Crystal record: La4Ni8CuAgSb6 (I-42m)

La4Ni8CuAgSb6 was built from La2Ni4AuSb3 (P-4m2) by replacing 50% of the Au by Ag in an ordered pattern, then replacing Au by Cu.

How was it computed?
The geometry is from r2SCAN (VASP, 500 eV cutoff) under symmetry constraints. Values from PBEsol (VASP) and the machine-learned potential SevenNet-0 follow a separate relaxation.

Computing times, on virtual CPUs of a shared Intel Xeon server
Method | k-points | One run
r2SCAN (VASP) | 5×5×5 | not given
PBEsol (VASP) | 5×5×5 | not given
SevenNet-0 | n/a | under 1 s on 1 CPU
PBEsol+DMFT (w2dynamics) | 6×6×6 | 18 min on 16 CPUs
One run is the wall time to compute the 20-atom cell from scratch, at fixed geometry with those k-points, plus any analysis of its bands, orbitals and charges, which differs between methods. DMFT's k-points and times are for primitive cells, which can have fewer atoms, and one run covers its bands and all the iterations of its loop.

The properties listed below are for a state with no moment on Ni. The density of states is a broadened average over interpolated bands, and can be 20% or more from the value at the Fermi level itself.

Where are the atoms?
{"space_group": "I-42m (No. 121)", "abc_angstrom": [6.235, 6.235, 19.973], "angles": [90, 90, 90], "sites": [["Ni", "4d", 0, 0.5, 0.25], ["Ni", "4e", 0, 0, 0.2488], ["Ni", "8i", 0.238, 0.238, 0.4402], ["Sb", "4c", 0, 0.5, 0], ["Sb", "8i", 0.2496, 0.2496, 0.3148], ["La", "8i", 0.2521, 0.2521, 0.128], ["Ag", "2a", 0, 0, 0], ["Cu", "2b", 0, 0, 0.5]]}

What does the calculation predict?
Property | r2SCAN | PBEsol | SevenNet-0
Formation energy (eV/atom) | −0.679 | −0.656 | −0.622
Volume per atom (Å³) | 19.41 | 18.88 | 19.64
Density of states within 0.4 eV of E_F (states/eV per atom) | 0.53 | 0.57 | n/a

It has no band gap in r2SCAN, and the states at the Fermi level are mainly Ni d. Dynamical mean-field theory (PBEsol+DMFT in w2dynamics; U = 8.5 eV and J = 0.93 eV on Ni d; a static U of 2 eV on Sb p; no 4f states) describes the paramagnet at 600 K. Such results depend on U and J, and some true Mott insulators stay metals. The paramagnet is a Fermi liquid. It has a mass enhancement of 1.2 and no large unscreened d moment.

What is known of its stability?
At 0 K, SevenNet-0 finds it unstable, with imaginary vibration at the zone centre (down to 31i cm⁻¹).